AgNiP (I4/mmm)

AgNiP was modelled from MgNiP (I4/mmm) by replacing Mg by Ag.

Method
The geometry is from r2SCAN (our DFT code, 500 eV cutoff) under symmetry constraints. Values from PBEsol (our DFT code) follow a separate relaxation.

Computing times, on virtual CPUs of a shared AMD EPYC server
Method | k-points | One run
r2SCAN (our DFT code) | 9×9×9 | 37 s on 1 CPU
PBEsol (our DFT code) | 9×9×9 | 27 s on 1 CPU
MVS (VASP) | 9×9×9 | not given
r2SCAN+rVV10 (our DFT code) | 9×9×9 | 24 s on 1 CPU
HSE06 (our DFT code) | 7×7×7 | 36 s on 4 CPUs
PBEsol+DMFT (w2dynamics) | 12×12×12 | not given
One run is the wall time to compute the 6-atom cell from scratch, at fixed geometry with those k-points, plus any analysis of its bands, orbitals and charges, which differs between methods. DMFT's k-points and times are for primitive cells, which can have fewer atoms, and one run covers its bands and all the iterations of its loop.

The properties listed below are for a state with no moment on Ni. The formation energy's elemental references include orthorhombic P. The plasma energy is the unscreened one, from the bands' slopes on the Fermi surface, which was sampled on a fine grid of its own, and not on the k-mesh. It is not the plasmon's energy, which is shifted by transitions between bands. Among metals that have been measured, Drude fits to optical data mostly come within 10% of such values for simple and noble metals. They are up to about 40% lower for transition metals and their compounds, and lower still for strongly correlated ones. The mean over directions is a root mean square, and can be far from the value in any one direction: here the values in the basal plane and along c differ by a factor of up to 2.1. The product ρλ of resistivity and mean free path follows from the Fermi surface alone, which was sampled on a fine grid of its own, and not on the k-mesh. It assumes one mean free path λ for all electrons, and gives neither ρ nor λ by itself. The smaller it is, the less resistivity a thin film's or wire's surfaces add. As a guide to real films it is rough: among metals that have been measured, fits to resistivity against thickness match it for some, and are larger for most, at times tenfold. The mean over directions is a harmonic one, and can be far from the value in any one direction: here the values in the basal plane and along c differ by a factor of up to 3.4.

Structure
data_AgNiP
_symmetry_space_group_name_H-M 'I4/mmm'
_symmetry_Int_Tables_number 139
_cell_length_a 3.802
_cell_length_b 3.802
_cell_length_c 11.83
_cell_angle_alpha 90
_cell_angle_beta 90
_cell_angle_gamma 90
loop_
_atom_site_label
_atom_site_fract_x
_atom_site_fract_y
_atom_site_fract_z
Ag1 0 0 0.1782
P1 0 0 0.3921
Ni1 0 0.5 0

Properties
Property | r2SCAN | PBEsol
Formation energy (eV/atom) | −0.117 | −0.152
Volume per atom (Å³) | 14.25 | 13.82
Drude plasma energy (mean over directions), in eV | 3.58 | 3.90
Resistivity times mean free path, ρλ (mean over directions), in 10⁻¹⁶ Ω m² | 14.8 | 12.4

It has no band gap in r2SCAN. It has none in HSE06 either. Dynamical mean-field theory (PBEsol+DMFT in w2dynamics; U = 8.5 eV and J = 0.93 eV on Ni d; a static U of 2 eV on P p) describes the paramagnet at 600 K. Such results depend on U and J, and some true Mott insulators stay metals. The paramagnet is a Fermi liquid. It has a mass enhancement of 1.2 and no large unscreened d moment.

Stability
At 0 K, PBEsol finds an imaginary vibration in a supercell of 384 atoms, which may only come from too few k-points, though PBEsol in the program VASP finds no imaginary vibration at the zone centre.